Crystal record: Al4BPAs4 (Imm2)

Al4BPAs4 was derived from Ga4BPAs4 (Imm2; itself made from GaAs by substitution) by replacing Ga by Al.

How was it computed?
r2SCAN: meta-GGA DFT (VASP), gave the structure
G0W0@r2SCAN: many-body GW (VASP), at the r2SCAN geometry

Computing times, on virtual CPUs of a shared AMD EPYC server
Method | k-points | One run
r2SCAN (VASP) | 7×7×7 | 5 min on 2 CPUs
TPSS (VASP) | 7×7×7 | 14 min on 1 CPU
TASK (VASP) | 7×7×7 | 8.5 min on 1 CPU
PBE0 (VASP) | 4×4×4 | 5.9 min on 16 CPUs
HSE06 (VASP) | 4×4×4 | 8.8 min on 16 CPUs
G0W0@r2SCAN (VASP) | 3×3×3 | 14 min on 16 CPUs
evGW0@r2SCAN (VASP) | 3×3×3 | 13 min on 16 CPUs
One run is the wall time to compute the 10-atom cell from scratch, at fixed geometry with those k-points, plus any analysis of its bands, orbitals and charges, which differs between methods.

The G0W0@r2SCAN gap is rough, as its basis and k-mesh aren't fully converged. The formation energy's elemental references include orthorhombic P.

What does the calculation predict?
Band gap (eV): r2SCAN gives 0.93, G0W0@r2SCAN gives 1.52
Formation energy (eV/atom): r2SCAN gives −0.409
Volume per atom (Å³): r2SCAN gives 20.46
Harmonic-mean electron mass (m_e): r2SCAN gives 0.329

In r2SCAN the gap is direct; the valence edge is mainly As p. The self-consistent evGW0@r2SCAN in the program VASP gives a band gap of 1.56 eV. PBE0 typically makes a semiconductor's gap 0.5 eV too wide. The hybrid PBE0 in the program VASP disagrees on the band gap, giving 2.12 eV. PBEsol in the program VASP disagrees on the formation energy, giving −0.245 eV/atom.

What is known of its stability?
At 0 K, the machine-learned potential PET-MAD-S 1.6 finds no imaginary vibration in a supercell of 40 atoms.

Where are the atoms?
The crystal is orthorhombic (Imm2). Its primitive cell in fractional coordinates:
a, b, c = 3.825, 3.84, 14.191 Å; α, β, γ = 97.78°, 82.25°, 90°
B 0.1973 0.8027 0.6053
P 0.6595 0.8405 0.681
Al 0.0039 0.9961 0.9923
Al 0.6097 0.3903 0.7807
Al 0.7918 0.2082 0.4163
Al 0.3978 0.6022 0.2044
As 0.2381 0.2619 0.5237
As 0.8446 0.6554 0.3108
As 0.4506 0.0494 0.0987
As 0.0566 0.4434 0.8867